Orthorhombic Fe2SbO from first principles

Fe2SbO was modelled from Fe2BiO (I41/amd) by replacing Bi by Sb.

VASP relaxed the cell in PBEsol, with PBE PAW potentials (O, Fe, Sb), a 520 eV cutoff, Gaussian smearing of 0.1 eV. A copy was also relaxed with the machine-learned potential CHGNet 0.3.0.

Computing times, on virtual CPUs of a shared AMD EPYC server
Method | k-points | One run
PBEsol (VASP) | 10×10×10 | not given
CHGNet 0.3.0 | n/a | under 1 s on 1 CPU
PBEsol+DMFT (w2dynamics) | 8×8×8 | 8 min on 8 CPUs
One run is the wall time to compute the 8-atom cell from scratch, at fixed geometry with those k-points, plus any analysis of its bands, orbitals and charges, which differs between methods. DMFT's k-points and times are for primitive cells, which can have fewer atoms, and one run covers its bands and all the iterations of its loop.

To within 0.02 Å, the relaxed crystal has the higher symmetry I41/amd. A machine-learned potential finds that this structure, once disturbed, distorts and gains at least 117 meV per atom. In a test of crystals so near a higher symmetry, about one in twenty had stopped over 1 meV per atom short of its minimum. The density of states is a broadened average over interpolated bands, and can be 20% or more from the value at the Fermi level itself. Bulk Fe2SbO was computed with one antiparallel order, which can lower its symmetry. At its relaxed geometry under PBEsol, the parallel order ends about 40 meV per magnetic atom higher, and no other order was tried.

The crystal is orthorhombic (Imma). Its primitive cell in extended XYZ format, in Å:
8
Lattice="-2.3025 2.3028 5.7728 2.3025 -2.3028 5.7728 2.3025 2.3028 -5.7728" pbc="T T T"
O 2.302 0 2.886
O 0 0 5.773
Fe 2.302 1.151 1.443
Fe 1.151 2.303 -1.443
Fe 0 1.151 7.216
Fe 1.151 0 4.33
Sb 0 0 11.545
Sb 0 2.303 2.887

Property | Method and value
Formation energy (eV/atom) | PBEsol gives −0.264
Volume per atom (Å³) | PBEsol gives 15.30, CHGNet 0.3.0 gives 17.97
Density of states at E_F (states/eV per atom) | PBEsol gives 1.00

It has no band gap in PBEsol, and the states at the Fermi level are mainly Fe d. Dynamical mean-field theory (PBEsol+DMFT in w2dynamics; U = 7.2 eV and J = 0.82 eV on Fe d; a static U of 8 eV on O p and 2 eV on Sb p) describes the paramagnet at 600 K. Such results depend on U and J, and some true Mott insulators stay metals. The paramagnet is a metal whose carriers scatter strongly off the large moments of Fe, so no mass enhancement is given. It has unscreened d moments of up to 2.2 μB.

At 0 K, CHGNet 0.3.0 finds it unstable, with imaginary vibration at the zone centre (down to 145i cm⁻¹).